Relaxed structures: Fe3Pd3Mn2

Biaxial strain was applied to Fe3Pd3Mn2 in the (001) plane. Positive strain is tensile. The atoms and the rest of the lattice relaxed, so that the only stress is the imposed one.

Fe3Pd3Mn2 (Pmmm), spin-polarized, not the ground state, relaxed in r2SCAN (VASP):
{"group": "Pmmm", "cell": {"a": 3.515, "b": 3.937, "c": 8.147}, "sites": [["Fe", "1a", 0, 0, 0], ["Fe", "1c", 0, 0, 0.5], ["Fe", "1f", 0.5, 0.5, 0], ["Mn", "2r", 0, 0.5, 0.2466], ["Pd", "1h", 0.5, 0.5, 0.5], ["Pd", "2s", 0.5, 0, 0.2478]]}

Fe3Pd3Mn2 (Pmmm), spin-polarized, not the ground state, relaxed in PBEsol (VASP):
{"group": "Pmmm", "cell": {"a": 3.404, "b": 3.897, "c": 7.997}, "sites": [["Fe", "1a", 0, 0, 0], ["Fe", "1c", 0, 0, 0.5], ["Fe", "1f", 0.5, 0.5, 0], ["Mn", "2r", 0, 0.5, 0.243], ["Pd", "1h", 0.5, 0.5, 0.5], ["Pd", "2s", 0.5, 0, 0.2501]]}

Fe3Pd3Mn2 (Pmmm), -1.6% biaxial strain in the (001) plane, spin-polarized, not the ground state, relaxed in r2SCAN (VASP):
{"group": "Pmmm", "cell": {"a": 3.452, "b": 3.877, "c": 8.295}, "sites": [["Fe", "1a", 0, 0, 0], ["Fe", "1c", 0, 0, 0.5], ["Fe", "1f", 0.5, 0.5, 0], ["Mn", "2r", 0, 0.5, 0.2458], ["Pd", "1h", 0.5, 0.5, 0.5], ["Pd", "2s", 0.5, 0, 0.2478]]}

Fe3Pd3Mn2 (Pmmm), -1.6% biaxial strain in the (001) plane, spin-polarized, not the ground state, relaxed in PBEsol (VASP):
{"group": "Pmmm", "cell": {"a": 3.346, "b": 3.838, "c": 8.141}, "sites": [["Fe", "1a", 0, 0, 0], ["Fe", "1c", 0, 0, 0.5], ["Fe", "1f", 0.5, 0.5, 0], ["Mn", "2r", 0, 0.5, 0.2416], ["Pd", "1h", 0.5, 0.5, 0.5], ["Pd", "2s", 0.5, 0, 0.2503]]}

Fe3Pd3Mn2 (Pmmm), -0.8% biaxial strain in the (001) plane, spin-polarized, not the ground state, relaxed in r2SCAN (VASP):
{"group": "Pmmm", "cell": {"a": 3.48, "b": 3.909, "c": 8.224}, "sites": [["Fe", "1a", 0, 0, 0], ["Fe", "1c", 0, 0, 0.5], ["Fe", "1f", 0.5, 0.5, 0], ["Mn", "2r", 0, 0.5, 0.2464], ["Pd", "1h", 0.5, 0.5, 0.5], ["Pd", "2s", 0.5, 0, 0.2478]]}

Fe3Pd3Mn2 (Pmmm), -0.8% biaxial strain in the (001) plane, spin-polarized, not the ground state, relaxed in PBEsol (VASP):
{"group": "Pmmm", "cell": {"a": 3.373, "b": 3.869, "c": 8.074}, "sites": [["Fe", "1a", 0, 0, 0], ["Fe", "1c", 0, 0, 0.5], ["Fe", "1f", 0.5, 0.5, 0], ["Mn", "2r", 0, 0.5, 0.2422], ["Pd", "1h", 0.5, 0.5, 0.5], ["Pd", "2s", 0.5, 0, 0.2504]]}

Fe3Pd3Mn2 (Pmmm), +0.8% biaxial strain in the (001) plane, spin-polarized, not the ground state, relaxed in r2SCAN (VASP):
{"group": "Pmmm", "cell": {"a": 3.537, "b": 3.972, "c": 8.079}, "sites": [["Fe", "1a", 0, 0, 0], ["Fe", "1c", 0, 0, 0.5], ["Fe", "1f", 0.5, 0.5, 0], ["Mn", "2r", 0, 0.5, 0.2467], ["Pd", "1h", 0.5, 0.5, 0.5], ["Pd", "2s", 0.5, 0, 0.248]]}

Fe3Pd3Mn2 (Pmmm), +0.8% biaxial strain in the (001) plane, spin-polarized, not the ground state, relaxed in PBEsol (VASP):
{"group": "Pmmm", "cell": {"a": 3.427, "b": 3.931, "c": 7.926}, "sites": [["Fe", "1a", 0, 0, 0], ["Fe", "1c", 0, 0, 0.5], ["Fe", "1f", 0.5, 0.5, 0], ["Mn", "2r", 0, 0.5, 0.2436], ["Pd", "1h", 0.5, 0.5, 0.5], ["Pd", "2s", 0.5, 0, 0.2499]]}

Fe3Pd3Mn2 (Pmmm), +1.6% biaxial strain in the (001) plane, spin-polarized, not the ground state, relaxed in r2SCAN (VASP):
{"group": "Pmmm", "cell": {"a": 3.565, "b": 4.003, "c": 8.006}, "sites": [["Fe", "1a", 0, 0, 0], ["Fe", "1c", 0, 0, 0.5], ["Fe", "1f", 0.5, 0.5, 0], ["Mn", "2r", 0, 0.5, 0.2468], ["Pd", "1h", 0.5, 0.5, 0.5], ["Pd", "2s", 0.5, 0, 0.248]]}

Fe3Pd3Mn2 (Pmmm), +1.6% biaxial strain in the (001) plane, spin-polarized, not the ground state, relaxed in PBEsol (VASP):
{"group": "Pmmm", "cell": {"a": 3.455, "b": 3.963, "c": 7.85}, "sites": [["Fe", "1a", 0, 0, 0], ["Fe", "1c", 0, 0, 0.5], ["Fe", "1f", 0.5, 0.5, 0], ["Mn", "2r", 0, 0.5, 0.2444], ["Pd", "1h", 0.5, 0.5, 0.5], ["Pd", "2s", 0.5, 0, 0.2494]]}

Fe3Pd3Mn2 (Pmmm), +1.6% biaxial strain in the (001) plane, other dimensions held, spin-polarized, not the ground state, relaxed in r2SCAN (VASP):
{"group": "Pmmm", "cell": {"a": 3.565, "b": 4.003, "c": 8.151}, "sites": [["Fe", "1a", 0, 0, 0], ["Fe", "1c", 0, 0, 0.5], ["Fe", "1f", 0.5, 0.5, 0], ["Mn", "2r", 0, 0.5, 0.2473], ["Pd", "1h", 0.5, 0.5, 0.5], ["Pd", "2s", 0.5, 0, 0.2479]]}

Fe3Pd3Mn2 (Pmmm), +1.6% biaxial strain in the (001) plane, other dimensions held, spin-polarized, not the ground state, relaxed in PBEsol (VASP):
{"group": "Pmmm", "cell": {"a": 3.455, "b": 3.963, "c": 8.0}, "sites": [["Fe", "1a", 0, 0, 0], ["Fe", "1c", 0, 0, 0.5], ["Fe", "1f", 0.5, 0.5, 0], ["Mn", "2r", 0, 0.5, 0.2445], ["Pd", "1h", 0.5, 0.5, 0.5], ["Pd", "2s", 0.5, 0, 0.2497]]}
